Relaxed structures: In2Sb2Se3Te3

Sheets with different numbers of (100) layers were taken from layered In2Sb2Se3Te3, stacked as in the bulk. Indices refer to the conventional cell of the ordered crystal (C2/m). Each sheet stands free in vacuum, and its atoms and in-plane lattice relaxed.

In2Sb2Se3Te3 (C2/m), relaxed in rVV10:
{"group": "C2/m", "cell": {"a": 19.681, "b": 4.247, "c": 7.311, "beta": 96.91}, "sites": [["In", "4i", 0.0965, 0, 0.6857], ["Sb", "4i", 0.1031, 0.5, 0.2067], ["Se", "2d", 0, 0.5, 0.5], ["Se", "4i", 0.1774, 0, 0.3969], ["Te", "2a", 0, 0, 0], ["Te", "4i", 0.1819, 0.5, 0.8818]]}

A sheet of In2Sb2Se3Te3 (C2/m), 1 layer, relaxed in r2SCAN+D3(BJ):
10
Lattice="7.0874 0 0 0 4.1316 0 0 0 20.1071" pbc="T T F"
Te 1.239 2.066 6.531
Se 4.673 0 6.683
Sb 5.866 2.066 8.087
In 2.419 0 8.187
Te 0 0 10.054
Se 3.544 2.066 10.054
In 4.668 0 11.921
Sb 1.222 2.066 12.02
Se 2.414 0 13.425
Te 5.848 2.066 13.576

A sheet of In2Sb2Se3Te3 (C2/m), 1 layer, relaxed in rVV10:
10
Lattice="7.228 0 0 0 4.2105 0 0 0 20.1071" pbc="T T F"
Te 1.27 2.105 6.45
Se 4.766 0 6.591
Sb 5.981 2.105 8.028
In 2.469 0 8.139
Te 0 0 10.054
Se 3.614 2.105 10.054
In 4.759 0 11.968
Sb 1.247 2.105 12.079
Se 2.462 0 13.516
Te 5.958 2.105 13.657

A sheet of In2Sb2Se3Te3 (C2/m), 2 layers, relaxed in r2SCAN+D3(BJ):
20
Lattice="7.1585 0 0 0 4.1491 0 0 0 29.8759" pbc="T T F"
Te 0.735 2.075 5.911
Se 4.402 0 6.758
In 1.876 0 7.394
Sb 5.69 2.075 8.135
Te 0.272 0 9.753
Se 3.783 2.075 10.165
In 4.609 0 11.834
Sb 1.293 2.075 11.949
Se 2.404 0 13.422
Te 5.975 2.075 13.396
Te 0.024 0 16.479
Se 3.595 2.075 16.453
Sb 4.707 0 17.927
In 1.39 2.075 18.041
Se 2.216 0 19.711
Te 5.727 2.075 20.123
Sb 0.309 0 21.74
In 4.123 2.075 22.482
Se 1.597 2.075 23.117
Te 5.264 0 23.965

A sheet of In2Sb2Se3Te3 (C2/m), 2 layers, relaxed in rVV10:
20
Lattice="7.3004 0 0 0 4.2449 0 0 0 29.8759" pbc="T T F"
Te 0.837 2.122 5.925
Se 4.595 0 6.721
In 2.026 0 7.419
Sb 5.878 2.122 8.151
Te 0.362 0 9.801
Se 3.899 2.122 10.219
In 4.733 0 11.929
Sb 1.361 2.122 12.058
Te 6.129 2.122 13.53
Se 2.488 0 13.569
Te 7.289 0 16.346
Se 3.63 2.122 16.307
Sb 4.757 0 17.818
In 1.385 2.122 17.947
Se 2.219 0 19.657
Te 5.756 2.122 20.075
Sb 0.24 0 21.725
In 4.092 2.122 22.457
Se 1.523 2.122 23.154
Te 5.281 0 23.951
